ZrTa2Fe (P4/mmm)

ZrTa2Fe was modelled from HfTi2Fe (P4/mmm; itself made from CoFe by substitution) by replacing Ti by Ta, then replacing Hf by Zr.

How was it computed?
LDA: plane-wave DFT (VASP), gave the structure
SevenNet-l3i5: machine-learned potential, relaxed for itself
r2SCAN+rVV10: meta-GGA DFT (VASP), at the LDA geometry
PBE: plane-wave DFT (GPAW), at the LDA geometry

Computing times, on virtual CPUs of a shared server
Method | k-points | One run
LDA (VASP) | 13×13×6 | not given
PBE (GPAW) | 13×13×6 | 5 min on 2 CPUs
r2SCAN+rVV10 (VASP) | 13×13×6 | not given
SevenNet-l3i5 | n/a | under 1 s on 1 CPU
One run is the wall time to compute the 4-atom cell from scratch, at fixed geometry with those k-points, plus any analysis of its bands, orbitals and charges, which differs between methods.

The density of states is a broadened average over interpolated bands, and can be 20% or more from the value at the Fermi level itself. The Fermi velocity is from interpolated bands, which at times puts it 10 to 20% too low. Bulk ZrTa2Fe was computed with parallel spins. At its relaxed geometry under LDA, the lower of two antiparallel starts ends within 15 meV per magnetic atom, so the true order is left open.

Where are the atoms?
The crystal is tetragonal (P4/mmm). Its primitive cell in extended XYZ format, in Å:
4
Lattice="3.0224 0 0 0 3.0224 0 0 0 7.1799" pbc="T T T"
Ta 1.511 1.511 1.474
Ta 1.511 1.511 5.705
Fe 0 0 0
Zr 0 0 3.59

What does the calculation predict?
Property | LDA | SevenNet-l3i5 | r2SCAN+rVV10 | PBE
Formation energy (eV/atom) | −0.042 | −0.031 | n/a | n/a
Spin moment per atom (μB) | 0.11 | n/a | 0.22 | 0.16
Volume per atom (Å³) | 16.40 | 17.56 | n/a | n/a
Bulk modulus (GPa) | n/a | 161 | n/a | n/a
Density of states at E_F (states/eV per atom) | 0.97 | n/a | 0.83 | 0.88
Mean Fermi velocity (10⁵ m/s) | 3.3 | n/a | 3.7 | 3.6

It has no band gap in LDA, and the states at the Fermi level are mainly Ta d and Fe d.

What is known of its stability?
At 0 K, SevenNet-l3i5 finds it unstable, with imaginary vibration in a supercell of 64 atoms (down to 70i cm⁻¹).